HfNbMn3Ge4 (Fmm2)

This crystal was built from Hf2Mn3Ge4 (Fmmm) by replacing 50% of the Hf by Zr in an ordered pattern, then replacing Zr by Nb.

PBEsol: plane-wave DFT (VASP), gave the structure
MACE-MPA-0: machine-learned potential, relaxed for itself
r2SCAN: meta-GGA DFT (VASP), at the PBEsol geometry

Computing times, on virtual CPUs of a shared AMD EPYC server
Method | k-points | One run
PBEsol (VASP) | 8×8×8 | not given
r2SCAN (VASP) | 8×8×8 | not given
MACE-MPA-0 | n/a | under 1 s on 1 CPU
PBEsol+DMFT (w2dynamics) | 8×8×8 | 15 min on 16 CPUs
One run is the wall time to compute the 9-atom cell from scratch, at fixed geometry with those k-points, plus any analysis of its bands, orbitals and charges, which differs between methods. DMFT's k-points and times are for primitive cells, which can have fewer atoms, and one run covers its bands and all the iterations of its loop.

The formation energy's elemental references include antiferromagnetic fcc Mn. The density of states is a broadened average over interpolated bands, and can be 20% or more from the value at the Fermi level itself. Bulk HfNbMn3Ge4 was computed with parallel spins. At its relaxed geometry under PBEsol, one antiparallel start ends about 155 meV per magnetic atom higher, and no other order was tried.

Property | PBEsol | MACE-MPA-0 | r2SCAN
Formation energy (eV/atom) | −0.356 | −0.291 | n/a
Spin moment per atom (μB) | 0.56 | n/a | 0.70
Volume per atom (Å³) | 14.41 | 15.02 | n/a
Bulk modulus (GPa) | n/a | 125 | n/a
Density of states at E_F (states/eV per atom) | 0.58 | n/a | 0.42

It has no band gap in PBEsol, and the states at the Fermi level are mainly Mn d. Dynamical mean-field theory (PBEsol+DMFT in w2dynamics; U = 6 eV and J = 0.76 eV on Mn d; U = 3 eV and J = 0.48 eV on Nb d) describes the paramagnet at 600 K. Such results depend on U and J. The paramagnet is a bad metal, in which d electrons of Mn scatter too strongly to form quasiparticles, so it has no mass enhancement. It has unscreened d moments of up to 1.8 μB.

At 0 K, MACE-MPA-0 finds no imaginary vibration in a supercell of 72 atoms.

The crystal is orthorhombic (Fmm2). Its primitive cell in POSCAR format:
HfNbMn3Ge4
1.0
0 4.3434 5.9565
2.5063 0 5.9565
2.5063 4.3434 0
Mn Ge Nb Hf
3 4 1 1
Direct
0.0002 0.0002 0.9998
0.0013 0.0013 0.4987
0.5013 0.5013 0.9987
0.3262 0.0029 0.9971
0.6745 0.9994 0.0006
0.0029 0.3262 0.6738
0.9994 0.6745 0.3255
0.3652 0.3652 0.6348
0.629 0.629 0.371